Monoclinic SrGeSe2 from first principles

This crystal was built from SrSnSe2 (Cm) by replacing Sn by Ge.

We optimised the atoms and lattice with plane-wave HSE06 in VASP, keeping the symmetry. For comparison we relaxed it with r2SCAN (VASP) and the machine-learned potential PET-OMAD-S.

Computing times, on virtual CPUs of a shared Intel Xeon server
Method | k-points | One run
HSE06 (VASP) | 5×5×4 | 5.5 min on 16 CPUs
r2SCAN (VASP) | 6×6×5 | 1.7 min on 1 CPU
r2SCAN-L (VASP) | 6×6×5 | 1.7 min on 1 CPU
LAK (VASP) | 6×6×5 | 2 min on 1 CPU
r2SCAN0 (VASP) | 4×4×3 | 2 min on 12 CPUs
PET-OMAD-S | n/a | under 1 s on 1 CPU
One run is the wall time to compute the 4-atom cell from scratch, at fixed geometry with those k-points, plus any analysis of its bands, orbitals and charges, which differs between methods. Semilocal runs correct the energies, forces and stresses of HSE06 (VASP) and r2SCAN0 (VASP) for a coarse k-mesh, and a single run's time leaves them out.

A machine-learned potential finds that this structure, once disturbed, distorts and gains at least 24 meV per atom.

The crystal is monoclinic (Cm). Its primitive cell in JSON:
{"lattice_angstrom": [[3.0773, -3.0271, -0.0142], [3.0773, 3.0271, -0.0142], [-0.0331, 0.0, 6.1561]], "species": ["Se", "Se", "Sr", "Ge"], "fractional": [[0.0505, 0.0505, 0.5059], [0.4935, 0.4935, 0.9533], [0.9975, 0.9975, 0.0011], [0.4612, 0.4612, 0.5406]]}

Sr has 6 Se at 3.04 to 3.12 Å.

Property | Method and value
Band gap (eV) | HSE06 gives 1.79, r2SCAN gives 1.49
Formation energy (eV/atom) | HSE06 gives −1.196, r2SCAN gives −1.247, PET-OMAD-S gives −1.117
Volume per atom (Å³) | HSE06 gives 28.67, r2SCAN gives 28.74, PET-OMAD-S gives 27.11
Harmonic-mean electron mass (m_e) | r2SCAN gives 0.546
Harmonic-mean hole mass (m_e) | r2SCAN gives 0.33
Highest TO phonon at Γ (cm⁻¹) | PET-OMAD-S gives 182

In HSE06 the gap is indirect. r2SCAN0 typically makes a semiconductor's gap 0.7 eV too wide. The hybrid r2SCAN0 in the program VASP disagrees on the band gap, giving 2.61 eV.

At 0 K, PBEsol in the program Quantum ESPRESSO finds a vibration that is very soft or unstable.